Relaxed structures: Cd5S4Se

In Cd5S4Se, a fraction x of the Cd atoms was replaced by Zn. Every composition used one cell of 10 atoms with 5 of these sites, and the atoms and the lattice relaxed.

Cd5S4Se (I-4), relaxed in HSE06 (VASP):
{"group": "I-4", "cell": {"a": 9.393, "c": 5.94}, "sites": [["Cd", "2a", 0, 0, 0], ["Cd", "8g", 0.1032, 0.2951, 0.4907], ["S", "8g", 0.0995, 0.8022, 0.2502], ["Se", "2d", 0, 0.5, 0.75]]}

Cd5S4Se (I-4), relaxed in PBEsol (GPAW):
{"group": "I-4", "cell": {"a": 9.275, "c": 5.868}, "sites": [["Cd", "2a", 0, 0, 0], ["Cd", "8g", 0.1035, 0.2949, 0.4901], ["S", "8g", 0.0996, 0.8024, 0.2502], ["Se", "2d", 0, 0.5, 0.75]]}

Zn3Cd2S4Se (P1), relaxed in PBEsol (GPAW):
10
Lattice="-4.4018 4.4425 2.7935 4.4123 -4.4428 2.8106 4.3785 4.4195 -2.7941" pbc="T T T"
S 2.609 5.457 -1.39
Cd 1.749 3.512 -0.054
Cd 0.039 -0.009 0.005
Zn 5.307 1.813 0.077
S 3.543 2.525 1.407
S 1.838 -0.948 1.5
Se -0.097 4.5 1.496
Zn 2.619 0.862 2.743
Zn -0.931 2.651 2.853
S 0.871 1.745 4.004

Zn3Cd2S4Se (P1), relaxed in r2SCAN (VASP):
10
Lattice="-4.4342 4.4841 2.8163 4.4461 -4.4844 2.8355 4.4028 4.453 -2.8167" pbc="T T T"
S 2.618 5.511 -1.403
Cd 1.754 3.541 -0.052
Cd 0.044 -0.009 0.006
Zn 5.339 1.825 0.08
S 3.566 2.534 1.421
S 1.859 -0.962 1.519
Se -0.106 4.542 1.514
Zn 2.639 0.863 2.769
Zn -0.94 2.675 2.874
S 0.875 1.759 4.024

Zn4CdS4Se (I-4), relaxed in PBEsol (GPAW):
{"group": "I-4", "cell": {"a": 8.689, "c": 5.512}, "sites": [["Cd", "2a", 0, 0, 0], ["S", "8g", 0.1062, 0.792, 0.2682], ["Se", "2d", 0, 0.5, 0.75], ["Zn", "8g", 0.1027, 0.2983, 0.4889]]}

Zn4CdS4Se (I-4), relaxed in r2SCAN (VASP):
{"group": "I-4", "cell": {"a": 8.745, "c": 5.552}, "sites": [["Cd", "2a", 0, 0, 0], ["S", "8g", 0.1067, 0.7914, 0.2696], ["Se", "2d", 0, 0.5, 0.75], ["Zn", "8g", 0.1026, 0.299, 0.4885]]}

Zn5S4Se (I-4), relaxed in HSE06 (VASP):
{"group": "I-4", "cell": {"a": 8.664, "c": 5.48}, "sites": [["S", "8g", 0.0995, 0.8022, 0.2502], ["Se", "2d", 0, 0.5, 0.75], ["Zn", "2a", 0, 0, 0], ["Zn", "8g", 0.1035, 0.2944, 0.4899]]}

Zn5S4Se (I-4), relaxed in PBEsol (GPAW):
{"group": "I-4", "cell": {"a": 8.556, "c": 5.412}, "sites": [["S", "8g", 0.0995, 0.8024, 0.2501], ["Se", "2d", 0, 0.5, 0.75], ["Zn", "2a", 0, 0, 0], ["Zn", "8g", 0.1037, 0.2941, 0.4894]]}
